Crystal record: AlGa2Nb3N8 (Pm)

This crystal was modelled from Ga3Nb3N8 (P-6; itself made from Ge3N4 by substitution) by replacing 33.3% of the Ga by Al in an ordered pattern.

How was it computed?
VASP relaxed the cell in LDA, with PBE PAW potentials (N, Al, Ga_d, Nb_sv), a 520 eV cutoff, Gaussian smearing of 0.02 eV. That geometry also served for the hybrid HSE06@PBE (GPAW). A copy was also relaxed with the machine-learned potential SevenNet-l3i5.

Computing times, on virtual CPUs of a shared server
Method | k-points | One run
LDA (VASP) | 4×4×8 | not given
HSE06@PBE (GPAW) | 2×2×4 | 4 min on 4 CPUs
SevenNet-l3i5 | n/a | 1.4 s on 1 CPU
One run is the wall time to compute the 14-atom cell from scratch, at fixed geometry with those k-points, plus any analysis of its bands, orbitals and charges, which differs between methods.

The HSE06@PBE k-mesh misses a band edge, which was reached by a step of 0.32 eV along the LDA bands.

Where are the atoms?
The crystal is monoclinic (Pm). Its primitive cell in extended XYZ format, in Å:
14
Lattice="8.2775 0.0142 0 -4.151 -7.2272 0 0 0 -3.2605" pbc="T T T"
N 0.019 -4.816 -1.63
N 4.15 -2.365 0
N 5.621 -0.191 -1.63
N -1.178 -2.273 0
N 2.762 -5.117 0
N 1.421 -2.203 -1.63
N -1.636 -7.069 0
N 5.335 -4.804 -1.63
Al 5.503 -1.202 0
Ga 4.486 -4.148 0
Ga 2.422 -1.811 0
Nb 1.841 -5.582 -1.63
Nb -0.323 -2.862 -1.63
Nb -1.537 -6.047 -1.63

What is known of its stability?
At 0 K, SevenNet-l3i5 finds no imaginary vibration in a supercell of 56 atoms.

What does the calculation predict?
Band gap (eV): LDA gives 0.45, HSE06@PBE gives 1.98
Formation energy (eV/atom): LDA gives −0.948, SevenNet-l3i5 gives −0.642
Volume per atom (Å³): LDA gives 13.92, SevenNet-l3i5 gives 14.81
Bulk modulus (GPa): SevenNet-l3i5 gives 134

In LDA the gap is indirect; the valence edge is mainly N p; the conduction edge is mainly Nb d.